Relaxed structures: IrAl8

Hydrostatic pressure was applied to IrAl8. The atoms and the lattice relaxed at each pressure.

IrAl8 (I4/mmm), relaxed in mBEEF (VASP):
{"group": "I4/mmm", "cell": {"a": 8.32, "c": 3.923}, "sites": [["Al", "8h", 0.1607, 0.1607, 0.5], ["Al", "8i", 0, 0.3249, 0], ["Ir", "2a", 0, 0, 0]]}

IrAl8 (I4/mmm), at 5 GPa, relaxed in r2SCAN (our DFT code):
{"group": "I4/mmm", "cell": {"a": 8.25, "c": 3.872}, "sites": [["Al", "8h", 0.1614, 0.1614, 0.5], ["Al", "8i", 0, 0.327, 0], ["Ir", "2a", 0, 0, 0]]}

IrAl8 (I4/mmm), at 5 GPa, relaxed in PBEsol (our DFT code):
{"group": "I4/mmm", "cell": {"a": 8.257, "c": 3.88}, "sites": [["Al", "8h", 0.1611, 0.1611, 0.5], ["Al", "8i", 0, 0.3267, 0], ["Ir", "2a", 0, 0, 0]]}

IrAl8 (I4/mmm), at 5 GPa, relaxed in mBEEF (VASP):
{"group": "I4/mmm", "cell": {"a": 8.211, "c": 3.871}, "sites": [["Al", "8h", 0.1616, 0.1616, 0.5], ["Al", "8i", 0, 0.326, 0], ["Ir", "2a", 0, 0, 0]]}

IrAl8 (I4/mmm), at 5 GPa, relaxed in HSE06 (our DFT code):
{"group": "I4/mmm", "cell": {"a": 8.276, "c": 3.879}, "sites": [["Al", "8h", 0.1606, 0.1606, 0.5], ["Al", "8i", 0, 0.3256, 0], ["Ir", "2a", 0, 0, 0]]}

IrAl8 (I4/mmm), at 10 GPa, relaxed in r2SCAN (our DFT code):
{"group": "I4/mmm", "cell": {"a": 8.157, "c": 3.832}, "sites": [["Al", "8h", 0.162, 0.162, 0.5], ["Al", "8i", 0, 0.3278, 0], ["Ir", "2a", 0, 0, 0]]}

IrAl8 (I4/mmm), at 10 GPa, relaxed in PBEsol (our DFT code):
{"group": "I4/mmm", "cell": {"a": 8.159, "c": 3.837}, "sites": [["Al", "8h", 0.1618, 0.1618, 0.5], ["Al", "8i", 0, 0.3276, 0], ["Ir", "2a", 0, 0, 0]]}

IrAl8 (I4/mmm), at 10 GPa, relaxed in mBEEF (VASP):
{"group": "I4/mmm", "cell": {"a": 8.121, "c": 3.826}, "sites": [["Al", "8h", 0.1623, 0.1623, 0.5], ["Al", "8i", 0, 0.3269, 0], ["Ir", "2a", 0, 0, 0]]}

IrAl8 (I4/mmm), at 10 GPa, relaxed in HSE06 (our DFT code):
{"group": "I4/mmm", "cell": {"a": 8.179, "c": 3.837}, "sites": [["Al", "8h", 0.1613, 0.1613, 0.5], ["Al", "8i", 0, 0.3266, 0], ["Ir", "2a", 0, 0, 0]]}

IrAl8 (I4/mmm), at 20 GPa, relaxed in r2SCAN (our DFT code):
{"group": "I4/mmm", "cell": {"a": 8.005, "c": 3.762}, "sites": [["Al", "8h", 0.1629, 0.1629, 0.5], ["Al", "8i", 0, 0.3289, 0], ["Ir", "2a", 0, 0, 0]]}

IrAl8 (I4/mmm), at 20 GPa, relaxed in PBEsol (our DFT code):
{"group": "I4/mmm", "cell": {"a": 8.002, "c": 3.765}, "sites": [["Al", "8h", 0.1628, 0.1628, 0.5], ["Al", "8i", 0, 0.3288, 0], ["Ir", "2a", 0, 0, 0]]}

IrAl8 (I4/mmm), at 20 GPa, relaxed in mBEEF (VASP):
{"group": "I4/mmm", "cell": {"a": 7.973, "c": 3.754}, "sites": [["Al", "8h", 0.1632, 0.1632, 0.5], ["Al", "8i", 0, 0.3283, 0], ["Ir", "2a", 0, 0, 0]]}

IrAl8 (I4/mmm), at 20 GPa, relaxed in HSE06 (our DFT code):
{"group": "I4/mmm", "cell": {"a": 8.023, "c": 3.766}, "sites": [["Al", "8h", 0.1623, 0.1623, 0.5], ["Al", "8i", 0, 0.3279, 0], ["Ir", "2a", 0, 0, 0]]}
